Relaxed structures: Cd5Zn2S7

One point defect at a time was put into Cd5Zn2S7: S vacancy (site 4 of 7); Zn vacancy (site 2 of 2); Cd vacancy (site 3 of 5). The perfect cell has 28 atoms. Its lattice was held, and the atoms relaxed.

Cd5Zn2S7 (Cm), relaxed in r2SCAN:
{"group": "Cm", "cell": {"a": 13.401, "b": 4.032, "c": 12.278, "beta": 96.0}, "sites": [["Cd", "2a", 0.0762, 0.5, 0.2707], ["Cd", "2a", 0.1412, 0, 0.5721], ["Cd", "2a", 0.2103, 0.5, 0.8736], ["Cd", "2a", 0.3581, 0.5, 0.4211], ["Cd", "2a", 0.4254, 0, 0.7232], ["S", "2a", 0.0267, 0.5, 0.9103], ["S", "2a", 0.1194, 0, 0.1591], ["S", "2a", 0.1759, 0.5, 0.4577], ["S", "2a", 0.2425, 0, 0.7577], ["S", "2a", 0.3316, 0.5, 0.0481], ["S", "2a", 0.3923, 0, 0.3056], ["S", "2a", 0.4589, 0.5, 0.6078], ["Zn", "2a", 0.2925, 0, 0.138], ["Zn", "2a", 0.4991, 0.5, 0.0049]]}

Cd5Zn2S7 (started in Cm), relaxed in PBEsol (doubtful: it relaxed to a cell whose proportions differ from the given one's by over 8%):
28
Lattice="6.6473 2.0006 -0.0165 -0.0005 8.0043 0.0002 -1.2382 -4.0018 12.0992" pbc="T T T"
Zn 6.627 2.001 0.04
Zn 6.627 6.003 0.04
S 4.343 2.001 0.568
S 4.343 6.003 0.568
Zn 3.71 4.002 1.659
Zn 3.71 8.004 1.659
S 1.382 0 1.929
S 1.382 4.002 1.929
Cd 0.673 2.001 3.279
Cd 0.673 6.003 3.279
S 4.836 4.002 3.689
S 4.836 8.004 3.69
Cd 4.239 2.001 5.085
Cd 4.239 6.003 5.085
S 1.774 2.001 5.536
S 1.774 6.003 5.536
Cd 1.17 0 6.917
Cd 1.17 4.002 6.917
S 5.352 2.001 7.339
S 5.352 6.003 7.339
Cd 4.764 0 8.734
Cd 4.764 4.002 8.734
S 2.292 0 9.157
S 2.292 4.002 9.157
Cd 1.717 -2.001 10.555
Cd 1.717 2.001 10.555
S -0.766 -2.001 11.01
S -0.767 2.002 11.01

A neutral S vacancy (site 4 of 7) in Cd5Zn2S7 (Cm), 28-atom cell, relaxed in r2SCAN:
27
Lattice="6.7003 2.0161 -0.0182 0 8.0643 -0.0001 -1.2509 -4.0322 12.2143" pbc="T T T"
Zn 0.01 4.033 0.048
S 4.368 6.011 0.409
S 4.399 1.998 0.513
Zn 3.764 4.06 1.646
Zn 3.751 7.999 1.621
S 1.396 0.014 1.912
S 1.407 4.037 1.97
Cd 0.736 2.006 3.389
Cd 0.686 6.084 3.357
S 4.888 4.053 3.715
S 4.854 8.075 3.693
Cd 4.338 2.043 5.202
Cd 4.226 6.058 5.151
S 1.819 2.067 5.706
S 1.752 6.247 5.69
Cd 1.079 4.171 6.959
Cd 1.439 0.14 7.443
S 5.526 2.012 7.481
S 5.278 6.211 7.473
Cd 4.228 0.151 8.802
Cd 4.847 4.081 8.785
S 2.324 3.981 9.193
Cd 1.93 1.607 10.234
Cd 1.574 -2.341 10.791
S -0.894 -2.019 11.003
S -0.599 1.955 11.038
Zn -1.218 3.973 12.189

A neutral S vacancy (site 4 of 7) in Cd5Zn2S7 (Cm), 28-atom cell, relaxed in PBEsol (doubtful: it relaxed to a cell whose proportions differ from the given one's by over 8%):
27
Lattice="6.6473 2.0006 -0.0165 -0.0005 8.0043 0.0002 -1.2382 -4.0018 12.0992" pbc="T T T"
Zn 0.01 4.003 0.047
S 4.328 5.963 0.399
S 4.362 1.988 0.499
Zn 3.73 4.026 1.631
Zn 3.715 7.944 1.596
S 1.379 0.016 1.903
S 1.39 4.009 1.964
Cd 0.677 6.042 3.336
Cd 0.725 1.992 3.366
S 4.848 4.021 3.69
S 4.813 8.016 3.662
Cd 4.193 6.014 5.105
Cd 4.299 2.025 5.156
S 1.741 6.201 5.648
S 1.804 2.041 5.662
Cd 1.076 4.134 6.896
Cd 1.432 0.133 7.388
S 5.486 1.988 7.412
S 5.24 6.163 7.406
Cd 4.202 0.145 8.722
Cd 4.81 4.044 8.697
S 2.312 3.944 9.106
Cd 1.916 1.592 10.138
Cd 1.577 -2.286 10.652
S -0.881 -1.999 10.891
S -0.586 1.939 10.927
Zn -1.199 3.947 12.067

A neutral Zn vacancy (site 2 of 2) in Cd5Zn2S7 (Cm), 28-atom cell, spin-polarized, relaxed in r2SCAN:
27
Lattice="6.7003 2.0161 -0.0182 0 8.0643 -0.0001 -1.2509 -4.0322 12.2143" pbc="T T T"
Zn -0.006 0.025 0.125
Zn 0.016 4.009 0.079
S 4.44 5.873 0.548
S 4.414 2.168 0.56
Zn 3.731 4.03 1.759
S 1.415 -0.002 1.924
S 1.388 4.036 1.987
Cd 0.661 1.955 3.276
Cd 0.621 6.117 3.283
S 4.832 8.066 3.592
S 4.866 4.036 3.79
Cd 4.267 1.926 5.081
Cd 4.287 6.147 5.088
S 1.777 2.016 5.581
S 1.784 6.048 5.571
Cd 1.164 -0.004 6.968
Cd 1.177 4.037 6.978
S 5.373 2.01 7.393
S 5.379 6.054 7.403
Cd 4.792 0.006 8.829
Cd 4.799 4.027 8.82
S 2.291 0.013 9.237
S 2.298 4.02 9.258
Cd 1.778 -2.016 10.684
Cd 1.72 2.019 10.718
S -0.733 -2.021 11.099
S -0.799 2.016 11.135

A neutral Zn vacancy (site 2 of 2) in Cd5Zn2S7 (Cm), 28-atom cell, spin-polarized, relaxed in PBEsol (doubtful):
27
Lattice="6.6473 2.0006 -0.0165 -0.0005 8.0043 0.0002 -1.2382 -4.0018 12.0992" pbc="T T T"
Zn 6.591 2.011 0.112
Zn 6.613 5.988 0.066
S 4.333 2.01 0.628
S 4.37 5.96 0.609
Zn 3.746 3.998 1.635
S 1.393 -0.006 1.906
S 1.394 4.011 1.95
Cd 0.669 1.958 3.239
Cd 0.606 6.053 3.254
S 4.779 8.008 3.533
S 4.835 4.006 3.714
Cd 4.254 1.922 5.022
Cd 4.264 6.092 5.024
S 1.782 2.004 5.524
S 1.783 6.009 5.512
Cd 1.172 0 6.915
Cd 1.18 4.011 6.914
S 5.343 1.995 7.319
S 5.346 6.009 7.321
Cd 4.757 0.002 8.744
Cd 4.763 4 8.738
S 2.278 0.006 9.176
S 2.284 3.999 9.174
Cd 1.763 -2.004 10.63
Cd 1.74 2.011 10.646
S -0.75 -2.013 11.009
S -0.773 2.003 11.021

A neutral Cd vacancy (site 3 of 5) in Cd5Zn2S7 (Cm), 28-atom cell, relaxed in r2SCAN:
27
Lattice="6.7003 2.0161 -0.0182 0 8.0643 -0.0001 -1.2509 -4.0322 12.2143" pbc="T T T"
Zn 6.681 2.029 0.03
Zn 6.682 6.042 0.043
S 4.364 2.024 0.547
S 4.369 6.044 0.569
Zn 3.741 4.027 1.693
Zn 3.723 8.073 1.673
S 1.373 0.009 1.956
S 1.383 4.02 1.972
Cd 0.723 2.012 3.429
Cd 0.699 6.05 3.382
S 4.864 4.019 3.749
S 4.858 8.071 3.72
Cd 4.272 2.002 5.241
Cd 4.183 6.058 5.154
S 1.789 1.91 5.691
S 1.735 6.133 5.655
Cd 1.196 4.028 6.932
S 5.584 1.999 7.394
S 5.401 6.05 7.405
Cd 4.726 0.062 8.75
Cd 4.834 3.964 8.76
S 2.238 0.023 9.094
S 2.332 4.032 9.229
Cd 1.748 -1.937 10.563
Cd 1.745 1.957 10.595
S -0.783 -2.011 11.083
S -0.771 2.016 11.115

A neutral Cd vacancy (site 3 of 5) in Cd5Zn2S7 (Cm), 28-atom cell, relaxed in PBEsol (doubtful: it relaxed to a cell whose proportions differ from the given one's by over 8%):
27
Lattice="6.6473 2.0006 -0.0165 -0.0005 8.0043 0.0002 -1.2382 -4.0018 12.0992" pbc="T T T"
Zn 6.63 2.013 0.026
Zn 6.632 5.997 0.044
S 4.324 2.01 0.534
S 4.329 5.998 0.559
Zn 3.702 3.997 1.681
Zn 3.686 8.014 1.658
S 1.352 0.01 1.95
S 1.361 3.988 1.974
Cd 0.71 1.995 3.418
Cd 0.692 6.006 3.37
S 4.817 3.986 3.73
S 4.816 8.012 3.695
Cd 4.141 6.013 5.113
Cd 4.223 1.985 5.207
S 1.714 6.117 5.628
S 1.763 1.862 5.666
Cd 1.196 3.997 6.847
S 5.576 1.982 7.314
S 5.368 6.007 7.336
Cd 4.695 0.071 8.666
Cd 4.803 3.927 8.666
S 2.22 0.026 8.968
S 2.324 4.001 9.13
Cd 1.749 -1.914 10.445
Cd 1.744 1.936 10.48
S -0.761 -1.993 10.97
S -0.752 2 11.001
